Relaxed structures: Y2ZnSn

Films of Y2ZnSn were cut with (001), (010) or (100) faces. Each has the bulk's composition, and bare surfaces. Indices refer to the conventional cell of the ordered crystal (P21/m). The in-plane lattice was held at the bulk's, and all atoms relaxed.

Y2ZnSn (P21/m), relaxed in r2SCAN+rVV10:
{"group": "P2_1/m", "cell": {"a": 5.981, "b": 4.214, "c": 8.558, "beta": 108.87}, "sites": [["Sn", "2e", 0.3703, 0.25, 0.7124], ["Y", "2e", 0.1995, 0.75, 0.4248], ["Y", "2e", 0.2769, 0.25, 0.0649], ["Zn", "2e", 0.1319, 0.75, 0.7909]]}

The (001) surface of Y2ZnSn (P21/m), 7.9 Å film, relaxed in r2SCAN:
8
Lattice="5.9982 0.0006 0 -0.0004 4.2268 0 0 0 19.6702" pbc="T T F"
Y 3.057 1.058 6.783
Sn 0.054 1.057 7.381
Zn 4.507 3.171 8.207
Y 1.581 3.171 9.294
Y 4.595 1.058 10.376
Zn 1.669 1.058 11.463
Sn 0.124 3.171 12.289
Y 3.119 3.171 12.887

The (001) surface of Y2ZnSn (P21/m), 7.9 Å film, relaxed in PBEsol:
8
Lattice="5.9672 0.0007 0 -0.0003 4.2102 0 0 0 19.6702" pbc="T T F"
Y 3.145 1.054 6.897
Sn 0.171 1.053 7.448
Zn 4.621 3.159 8.239
Y 1.652 3.159 9.353
Y 4.493 1.054 10.317
Zn 1.524 1.054 11.431
Sn 0.007 3.158 12.223
Y 2.999 3.159 12.773

The (001) surface of Y2ZnSn (P21/m), 7.9 Å film, relaxed in r2SCAN+rVV10:
8
Lattice="5.9806 0.0006 0 -0.0004 4.2137 0 0 0 19.6702" pbc="T T F"
Y 3.051 1.055 6.781
Sn 0.059 1.054 7.394
Zn 4.496 3.161 8.214
Y 1.581 3.161 9.297
Y 4.577 1.055 10.374
Zn 1.662 1.054 11.456
Sn 0.119 3.161 12.276
Y 3.107 3.161 12.889

The (010) surface of Y2ZnSn (P21/m), 8.4 Å film, relaxed in r2SCAN+rVV10:
16
Lattice="8.5599 0.1119 0 -2.0057 5.6344 0 0 0 19.3137" pbc="T T F"
Sn 1.218 3.631 6.416
Zn 6.715 0.658 6.727
Y 3.058 1.111 6.661
Y 6.726 4.166 6.664
Sn 5.311 2.16 8.479
Y 3.277 4.519 8.656
Zn 0.102 4.884 8.669
Y 0.069 1.595 8.753
Zn 6.454 0.86 10.645
Y 6.487 4.149 10.561
Y 3.279 1.226 10.658
Sn 1.245 3.585 10.835
Y -0.169 1.579 12.65
Zn -0.159 5.086 12.587
Y 3.499 4.633 12.653
Sn 5.338 2.114 12.898

The (100) surface of Y2ZnSn (P21/m), 11.2 Å film, relaxed in r2SCAN:
16
Lattice="8.5993 0.0007 0 -0.0003 4.2268 0 0 0 22.7567" pbc="T T F"
Sn 7.473 3.169 6.445
Y 1.949 3.169 7.195
Y 5.398 1.056 7.397
Zn 8.531 1.056 7.795
Zn 4.169 3.169 9.259
Y 7.51 3.169 9.704
Y 2.14 1.056 10.115
Sn 5.366 1.056 10.604
Sn 0.903 3.169 12.153
Y 4.129 3.169 12.642
Y 7.358 1.056 13.052
Zn 2.1 1.056 13.498
Zn 6.337 3.169 14.962
Y 0.87 3.169 15.36
Y 4.319 1.056 15.561
Sn 7.394 1.056 16.312

The (100) surface of Y2ZnSn (P21/m), 11.2 Å film, relaxed in PBEsol:
16
Lattice="8.4314 0.0008 0 -0.0003 4.2102 0 0 0 22.7567" pbc="T T F"
Sn 7.163 3.157 6.511
Y 1.807 3.157 7.264
Y 5.139 1.052 7.467
Zn 8.25 1.052 7.826
Zn 4.051 3.157 9.319
Y 7.346 3.157 9.74
Y 2.058 1.052 10.083
Sn 5.237 1.052 10.634
Sn 0.909 3.157 12.122
Y 4.088 3.157 12.674
Y 7.232 1.052 13.017
Zn 2.095 1.052 13.438
Zn 6.328 3.157 14.931
Y 1.008 3.157 15.29
Y 4.34 1.052 15.492
Sn 7.415 1.052 16.246

The (100) surface of Y2ZnSn (P21/m), 11.2 Å film, relaxed in r2SCAN+rVV10:
16
Lattice="8.5602 0.0007 0 -0.0003 4.2137 0 0 0 22.7567" pbc="T T F"
Sn 7.423 3.16 6.463
Y 1.938 3.159 7.196
Y 5.352 1.053 7.407
Zn 8.482 1.053 7.809
Zn 4.146 3.159 9.272
Y 7.476 3.16 9.714
Y 2.124 1.052 10.111
Sn 5.336 1.053 10.608
Sn 0.904 3.159 12.149
Y 4.116 3.159 12.645
Y 7.325 1.053 13.043
Zn 2.094 1.052 13.485
Zn 6.318 3.16 14.948
Y 0.888 3.159 15.349
Y 4.302 1.053 15.561
Sn 7.377 1.053 16.294
